Computed properties of Ba4Mg4Ag4AlGa3 (R3m)

This crystal was built from BaMgAgGa (R3m) by replacing 25% of the Ga by Al in an ordered pattern.

How was it computed?
We optimised the atoms and lattice with plane-wave r2SCAN in VASP, keeping the symmetry. For comparison we relaxed it with PBEsol (VASP) and the machine-learned potential PET-OMAD-S.

Computing times, on virtual CPUs of a shared Intel Xeon server
Method | k-points | One run
r2SCAN (VASP) | 4×4×4 | not given
r2SCAN (GPAW) | 4×4×4 | 7.8 min on 8 CPUs
PBEsol (VASP) | 4×4×4 | not given
PET-OMAD-S | n/a | under 1 s on 1 CPU
One run is the wall time to compute the 16-atom cell from scratch, at fixed geometry with those k-points, plus any analysis of its bands, orbitals and charges, which differs between methods.

The density of states is a broadened average over interpolated bands, and can be 20% or more from the value at the Fermi level itself. The k-mesh alone can make changes of about 3% in the density of states, so its trend here is hardly resolved.

Where are the atoms?
The crystal is trigonal (R3m). Its primitive cell in fractional coordinates:
a, b, c = 8.049, 8.049, 8.049 Å; α, β, γ = 107.91°, 107.91°, 72.09°
Mg 0.5023 0.9951 0.0049
Mg 0.4986 0.4986 0.5014
Mg 0.9951 0.9951 0.4977
Mg 0.9951 0.5023 0.0049
Al 0.1935 0.1935 0.8065
Ga 0.2008 0.6983 0.3017
Ga 0.6983 0.2008 0.3017
Ga 0.6983 0.6983 0.7992
Ag 0.8091 0.8091 0.1909
Ag 0.8178 0.3114 0.6886
Ag 0.3114 0.8178 0.6886
Ag 0.3114 0.3114 0.1822
Ba 0.996 0.996 0.004
Ba 0.9995 0.5016 0.4984
Ba 0.5016 0.9995 0.4984
Ba 0.5016 0.5016 0.0005

What is known of its stability?
At 0 K, PET-OMAD-S finds no imaginary vibration at the zone centre.

What does the calculation predict?
Property | r2SCAN | PBEsol | PET-OMAD-S
Formation energy (eV/atom) | −0.269 | −0.239 | −0.222
Volume per atom (Å³) | 28.68 | 27.65 | 27.84
Bulk modulus (GPa) | n/a | n/a | 33
Density of states within 0.4 eV of E_F (states/eV per atom) | 0.57 | 0.64 | n/a

It has no band gap in r2SCAN.